CaGa2H2 (P-3m1)

CaGa2H2 was built from BaGa2H2 (P-3m1) by replacing Ba by Ca.

Method
We optimised the atoms and lattice with plane-wave r2SCAN in VASP, keeping the symmetry. For comparison we relaxed it with PBEsol (VASP) and the machine-learned potential PET-OMat-S.

Computing times, on virtual CPUs of a shared Intel Xeon server
Method | k-points | One run
r2SCAN (VASP) | 10×10×8 | not given
r2SCAN (GPAW) | 10×10×8 | 2.1 min on 2 CPUs
PBEsol (VASP) | 10×10×8 | not given
LAK (VASP) | 10×10×8 | not given
PET-OMat-S | n/a | under 1 s on 1 CPU
One run is the wall time to compute the 5-atom cell from scratch, at fixed geometry with those k-points, plus any analysis of its bands, orbitals and charges, which differs between methods.

The density of states is a broadened average over interpolated bands, and can be 20% or more from the value at the Fermi level itself.

Structure
The crystal is trigonal (P-3m1). Its primitive cell in JSON:
{"lattice_angstrom": [[0.0, 3.6958, 2.1337], [0.0, -3.6958, 2.1337], [4.5297, 0.0, 0.0]], "species": ["H", "H", "Ga", "Ga", "Ca"], "fractional": [[0.3333, 0.6667, 0.0897], [0.6667, 0.3333, 0.9103], [0.3333, 0.6667, 0.4589], [0.6667, 0.3333, 0.5411], [0.0, 0.0, 0.0]]}

Properties
Property | r2SCAN | PBEsol | PET-OMat-S
Formation energy (eV/atom) | −0.442 | −0.413 | −0.353
Volume per atom (Å³) | 14.29 | 13.74 | 14.45
Bulk modulus (GPa) | n/a | n/a | 47
Density of states at E_F (states/eV per atom) | 0.04 | 0.05 | n/a

It has no band gap in r2SCAN, and the states at the Fermi level are mainly Ga p and Ca d.

Stability
At 0 K, PET-OMat-S finds no imaginary vibration in a supercell of 40 atoms.